Computed properties of Ta3Nb3As3Sb2P (C2)

This crystal was modelled from TaNbAsP (Imm2; itself made from NbP by substitution) by replacing 66.7% of the P by Sb in an ordered pattern.

The DFT code relaxed the cell in r2SCAN, with the DFT code's soft PAW datasets, plane waves to 500 eV, Gaussian smearing of 0.1 eV. A copy was also relaxed with the hybrid HSE06, PBEsol and the machine-learned potential PET-OMat-S.

Computing times, on virtual CPUs of a shared AMD EPYC server
Method | k-points | One run
r2SCAN | 8×8×5 | 2.8 min on 2 CPUs
PBEsol | 8×8×5 | 4 min on 1 CPU
r2SCAN+SOC | 8×8×5 | 3.5 min on 6 CPUs
HSE06 | 8×8×5 | 2.4 min on 16 CPUs
PET-OMat-S | n/a | under 1 s on 1 CPU
One run is the wall time to compute the 12-atom cell from scratch, at fixed geometry with those k-points, plus any analysis of its bands, orbitals and charges, which differs between methods.

The formation energy's elemental references include orthorhombic P.

Property | r2SCAN | HSE06 | PBEsol | PET-OMat-S
Formation energy (eV/atom) | −0.507 | −0.585 | −0.495 | −0.403
Volume per atom (Å³) | 18.45 | 18.16 | 18.03 | 18.73
Bulk modulus (GPa) | n/a | n/a | 170 | 156
Shear modulus (GPa) | n/a | n/a | 86 | 80
Debye temperature from elasticity (K) | n/a | n/a | 369 | 357

It has no band gap in r2SCAN. It has none in HSE06 either.

At 0 K, r2SCAN finds no imaginary vibration at the zone centre. Its r2SCAN energy of mixing from TaNbAsP and TaNbAsSb in the Imm2 structure is +40 meV/atom.

Monoclinic, C2 (No. 5), with a = 4.994 Å, b = 11.883 Å, c = 7.855 Å, β = 108.2°
P 2b (0, 0.9977, 1/2)
Sb 4c (0.335, 0.0002, 0.159)
As 4c (0.176, 0.2472, 0.337), 2a (0, 0.7525, 0)
Nb 4c (0.314, 0.1676, 0.661), 2a (0, 0.1783, 0)
Ta 2b (0, 0.4143, 1/2), 4c (0.349, 0.4114, 0.188)